Relaxed structures: CdZn5S2Se4

In CdZn5S2Se4, one Se atom in 8 (site 2 of 4) was replaced by N or As. All runs used one cell of 24 atoms, in which the atoms and the lattice relaxed.

CdZn5S2Se4 (P1), relaxed in PBEsol (VASP):
24
Lattice="-0.0002 -7.9491 -0.0003 2.308 3.9743 -6.4934 8.0396 1.9878 6.4802" pbc="T T T"
Se 2.308 -3.976 -4.02
Se 2.308 -0.001 -4.02
Zn 4.635 -3.975 -3.169
Zn 4.635 0 -3.169
Se 1.013 -5.96 -0.886
S 4.746 -3.975 -0.867
Se 1.013 -1.985 -0.885
S 4.747 0 -0.866
Se 8.034 -1.987 -0.813
Se 8.034 1.988 -0.813
Cd 3.471 -1.988 -0.059
Cd 3.471 1.987 -0.058
Zn 6.883 -3.974 0.029
Zn 10.308 -1.985 0.024
Zn 6.883 0 0.029
Zn 10.308 1.99 0.024
S 6.868 -3.975 2.39
S 6.868 0 2.39
Se 3.49 -5.962 2.539
Se 3.49 -1.987 2.54
Zn 9.081 -3.976 3.15
Zn 5.844 -1.988 3.215
Zn 9.081 -0.001 3.15
Zn 5.845 1.987 3.216

CdZn5S2Se4 (P1), relaxed in LDA (SIESTA):
24
Lattice="-0.0005 -7.9245 -0.0004 2.3001 3.9621 -6.4695 8.0141 1.9819 6.4573" pbc="T T T"
Se 2.3 -3.964 -3.999
Se 2.3 -0.002 -3.999
Zn 4.622 -3.965 -3.154
Zn 4.622 -0.003 -3.153
Se 1.019 -5.942 -0.88
S 4.723 -3.96 -0.857
Se 1.019 -1.979 -0.88
S 4.724 0.002 -0.857
Se 8.005 -1.98 -0.808
Se 8.005 1.983 -0.808
Cd 3.469 -1.979 -0.07
Cd 3.469 1.984 -0.07
Zn 6.855 -3.961 0.034
Zn 10.278 -1.979 0.028
Zn 6.855 0.001 0.034
Zn 10.278 1.983 0.028
S 6.84 -3.962 2.383
S 6.84 0.001 2.384
Se 3.48 -5.945 2.516
Se 3.481 -1.983 2.517
Zn 9.044 -3.964 3.137
Zn 9.044 -0.002 3.137
Zn 5.828 -1.981 3.204
Zn 5.828 1.981 3.204

N substituting for Se (site 2 of 4) in CdZn5S2Se4 (P1), 1 in 8, relaxed in PBEsol (VASP):
24
Lattice="0.0197 -7.7399 -0.0052 2.2678 3.86 -6.407 7.8823 1.9193 6.3809" pbc="T T T"
Zn 2.299 -0.012 -6.34
Zn 2.26 -3.881 -5.942
N 2.244 -3.877 -3.985
Se 2.251 -0.007 -3.934
Zn 1.241 -5.481 -3.408
Zn 1.258 -2.274 -3.397
Zn 4.075 -3.88 -3.302
Zn 4.56 -0.037 -3.164
S 4.62 -3.882 -0.993
Se 0.981 -5.858 -0.912
Se 0.964 -1.875 -0.912
S 4.668 -0.009 -0.865
Se 7.997 -1.954 -0.782
Se 7.907 1.927 -0.824
Cd 3.391 -5.796 -0.013
Zn 6.715 -3.867 -0.024
Cd 3.375 -1.972 -0.044
Zn 6.768 -0.036 0.034
S 6.809 -3.847 2.317
S 6.852 -0.043 2.353
Se 3.356 -1.86 2.518
Se 3.447 -5.9 2.555
Zn 5.719 -1.933 3.14
Zn 5.836 1.911 3.181

N substituting for Se (site 2 of 4) in CdZn5S2Se4 (P1), 1 in 8, relaxed in LDA (SIESTA):
24
Lattice="0.0197 -7.7106 -0.007 2.2613 3.8438 -6.3883 7.8459 1.9135 6.3587" pbc="T T T"
Zn 2.315 -0.011 -6.328
Zn 2.261 -3.865 -5.903
N 2.231 -3.864 -3.969
Se 2.231 -0.007 -3.922
Zn 1.234 -5.452 -3.414
Zn 1.248 -2.279 -3.402
Zn 4.037 -3.868 -3.284
Zn 4.54 -0.045 -3.155
S 4.591 -3.871 -0.987
Se 0.984 -5.849 -0.921
Se 0.965 -1.849 -0.923
S 4.63 -0.006 -0.859
Se 7.97 -1.943 -0.778
Se 7.881 1.918 -0.825
Cd 3.378 -5.77 -0.007
Zn 6.684 -3.854 -0.03
Cd 3.365 -1.97 -0.05
Zn 6.726 -0.035 0.028
S 6.781 -3.828 2.302
S 6.824 -0.044 2.34
Se 3.334 -1.846 2.504
Se 3.441 -5.892 2.551
Zn 5.696 -1.925 3.127
Zn 5.838 1.909 3.176

As substituting for Se (site 2 of 4) in CdZn5S2Se4 (P1), 1 in 8, spin-polarized, relaxed in PBEsol (VASP):
24
Lattice="0.0034 -7.8968 -0.0008 2.2922 3.9467 -6.4643 8.1209 1.9714 6.4981" pbc="T T T"
As 2.348 -3.948 -3.974
Se 2.311 -0.001 -3.991
Zn 4.596 -3.954 -3.136
Zn 4.656 0.001 -3.146
Se 1.031 -5.932 -0.885
Se 1.029 -1.963 -0.886
S 4.807 -3.951 -0.828
Se 8.091 -1.974 -0.787
S 4.775 -0.002 -0.843
Se 8.104 1.969 -0.77
Cd 3.488 -1.986 -0.036
Cd 3.486 1.98 -0.041
Zn 6.935 -3.952 0.063
Zn 10.338 -1.98 0.118
Zn 6.914 -0.002 0.05
Zn 10.383 1.97 0.07
S 6.93 -3.959 2.417
S 6.917 0.005 2.41
Se 3.535 -5.929 2.552
Se 3.548 -1.968 2.559
Zn 9.143 -3.911 3.149
Zn 9.135 -0.048 3.144
Zn 5.898 -1.98 3.231
Zn 5.875 1.973 3.22

As substituting for Se (site 2 of 4) in CdZn5S2Se4 (P1), 1 in 8, spin-polarized, relaxed in LDA (SIESTA):
24
Lattice="0.0033 -7.8723 0.0032 2.2837 3.9378 -6.4401 8.0968 1.9621 6.4729" pbc="T T T"
Se 2.305 0.001 -3.968
As 2.34 -3.936 -3.948
Zn 4.579 -3.942 -3.118
Zn 4.646 0 -3.129
Se 1.038 -5.914 -0.877
Se 1.035 -1.955 -0.881
S 4.783 -3.938 -0.817
Se 8.063 -1.968 -0.779
S 4.752 -0.002 -0.832
Se 8.076 1.963 -0.764
Cd 3.484 1.976 -0.053
Cd 3.485 -1.979 -0.046
Zn 6.906 -3.939 0.07
Zn 10.308 -1.971 0.126
Zn 6.885 -0.001 0.057
Zn 10.352 1.965 0.073
S 6.902 -3.947 2.413
S 6.891 0.003 2.404
Se 3.527 -5.917 2.533
Se 3.538 -1.964 2.538
Zn 9.109 -3.898 3.136
Zn 9.104 -0.05 3.127
Zn 5.881 -1.974 3.219
Zn 5.862 1.966 3.209
